Relaxed structures: ScVH2

In ScVH2, every V atom was replaced by Cr or Co. Each began in the structure of ScVH2, and the atoms and the lattice relaxed within its symmetry.

ScCrH2 (Pmmm), held on the lattice of ScVH2, spin-polarized, relaxed in PBEsol:
{"group": "Pmmm", "cell": {"a": 2.882, "b": 3.015, "c": 4.618}, "sites": [["Cr", "1g", 0, 0.5, 0.5], ["H", "2t", 0.5, 0.5, 0.2862], ["Sc", "1b", 0.5, 0, 0]]}
